Relaxed structures: PbHgTe2

The Hg and Pb atoms of PbHgTe2 were arranged in different patterns on the sites that they share. All patterns used one cell of 12 atoms with 6 of these sites, and the atoms and the lattice relaxed.

PbHgTe2 (C2/m), C2/m order, unstable to distortion according to a learned potential, relaxed in PBEsol (VASP):
{"group": "C2/m", "cell": {"a": 7.585, "b": 13.276, "c": 7.593, "beta": 109.11}, "sites": [["Hg", "2a", 0, 0, 0], ["Hg", "4h", 0, 0.1785, 0.5], ["Pb", "2d", 0, 0.5, 0.5], ["Pb", "4g", 0, 0.3425, 0], ["Te", "4i", 0.2244, 0, 0.7389], ["Te", "8j", 0.2393, 0.1671, 0.2527]]}

PbHgTe2 (C2), unstable to distortion according to a learned potential, relaxed in r2SCAN (VASP):
{"group": "C2", "cell": {"a": 7.768, "b": 13.327, "c": 7.84, "beta": 109.24}, "sites": [["Hg", "2a", 0, 0.3219, 0], ["Hg", "2a", 0, 0.9942, 0], ["Hg", "2b", 0, 0.8162, 0.5], ["Pb", "2a", 0, 0.6504, 0], ["Pb", "2b", 0, 0.1547, 0.5], ["Pb", "2b", 0, 0.4928, 0.5], ["Te", "4c", 0.227, 0.8262, 0.2719], ["Te", "4c", 0.23, 0.1584, 0.2312], ["Te", "4c", 0.2434, 0.4792, 0.2353]]}

PbHgTe2 (C2/m), R-3m order, relaxed in PBEsol (VASP):
{"group": "C2/m", "cell": {"a": 7.664, "b": 4.389, "c": 7.604, "beta": 109.97}, "sites": [["Hg", "2d", 0, 0.5, 0.5], ["Pb", "2a", 0, 0, 0], ["Te", "4i", 0.2429, 0, 0.7339]]}

PbHgTe2 (C2/m), R-3m order, relaxed in r2SCAN (VASP):
{"group": "C2/m", "cell": {"a": 7.897, "b": 4.406, "c": 7.816, "beta": 111.76}, "sites": [["Hg", "2d", 0, 0.5, 0.5], ["Pb", "2a", 0, 0, 0], ["Te", "4i", 0.2354, 0, 0.7361]]}
